Crystal record: CdZn2As2 (P-42m)

CdZn2As2 was built from CdZn2P2 (P-42m; itself made from Zn3P2 by substitution) by replacing P by As.

Method
PBEsol: plane-wave DFT (Quantum ESPRESSO), gave the structure
SevenNet-0: machine-learned potential, relaxed for itself

Computing times, on virtual CPUs of a shared server
Method | k-points | One run
PBEsol (Quantum ESPRESSO) | 6×6×6 | 1.7 min on 8 CPUs
SevenNet-0 | n/a | under 1 s on 1 CPU
One run is the wall time to compute the 10-atom cell from scratch, at fixed geometry with those k-points, plus any analysis of its bands, orbitals and charges, which differs between methods.

A machine-learned potential finds that this structure, once disturbed, distorts and gains at least 142 meV per atom. The density of states is a broadened average over interpolated bands, and can be 20% or more from the value at the Fermi level itself. The orbitals' densities at the program's own Fermi level add up to more than the PBEsol density of states. Two such values in three are over 10% too low, and some by half.

Structure
The crystal is tetragonal (P-42m). Its primitive cell in extended XYZ format, in Å:
10
Lattice="5.9592 0 0 0 5.9592 0 0 0 6.1028" pbc="T T T"
As 1.415 1.415 4.745
As 4.544 4.544 4.745
As 4.544 1.415 1.358
As 1.415 4.544 1.358
Zn 2.98 2.98 0
Zn 0 0 3.051
Zn 0 2.98 0
Zn 2.98 0 0
Cd 2.98 0 3.051
Cd 0 2.98 3.051

Properties
Formation energy (eV/atom): PBEsol gives 0.104, SevenNet-0 gives 0.015
Volume per atom (Å³): PBEsol gives 21.67, SevenNet-0 gives 23.28
Density of states at E_F (states/eV per atom): PBEsol gives 0.17

It has no band gap in PBEsol.

Stability
At 0 K, SevenNet-0 finds it unstable, with imaginary vibration at the zone centre (down to 73i cm⁻¹). In PBEsol it is unstable against its elements.